Computed properties of EuSiCO (P3m1)

The starting structure is that of GaN (P6_3mc), with Ga replaced by equal parts of Eu and Si and N replaced by equal parts of C and O in one ordered arrangement.

Structure relaxed by PBEsol in the program VASP. Also run on that structure: PBE+U (ABINIT; with U = 6.0 eV on Eu f) and LAK (VASP).

Computing times, on virtual CPUs of a shared server
Method | k-points | One run
PBEsol (VASP) | 11×11×6 | not given
PBE+U (ABINIT) | 11×11×6 | 5.6 min on 6 CPUs
LAK (VASP) | 11×11×6 | not given
One run is the wall time to compute the 4-atom cell from scratch, at fixed geometry with those k-points, plus any analysis of its bands, orbitals and charges, which differs between methods.

A machine-learned potential finds that this structure, once disturbed, distorts and gains at least 661 meV per atom. The density of states is a broadened average over interpolated bands, and can be 20% or more from the value at the Fermi level itself. The formation energy's elemental references include diamond-cubic C. PBEsol: The 4f electrons are frozen in the core as in Yb2+, so there are no 4f levels or moments; without U the 4f levels lie too near the Fermi level. LAK: Without U the 4f levels lie too near the Fermi level. The Fermi velocity is from interpolated bands, which at times puts it 10 to 20% too low. The spins were started parallel, and another order may lie lower.

Property | PBEsol | PBE+U | LAK
Formation energy (eV/atom) | −0.348 | n/a | n/a
Spin moment per atom (μB) | 1.54 | 1.58 | 1.54
Volume per atom (Å³) | 15.84 | n/a | n/a
Density of states at E_F (states/eV per atom) | 0.95 | 0.71 | 0.79
Mean Fermi velocity (10⁵ m/s) | 1.5 | 2.1 | 1.8

It has no band gap in PBEsol, and the states at the Fermi level are mainly Eu f. The machine-learned potential MACE-MPA-0 has no result, as it relaxes the parent to another structure.

The crystal is trigonal, P3m1 (No. 156), with a = 3.673 Å, c = 5.423 Å. Its sites are C 1b (1/3, 2/3, 0.826); O 1a (0, 0, 0.430); Si 1b (1/3, 2/3, 0.504); Eu 1a (0, 0, 0.989).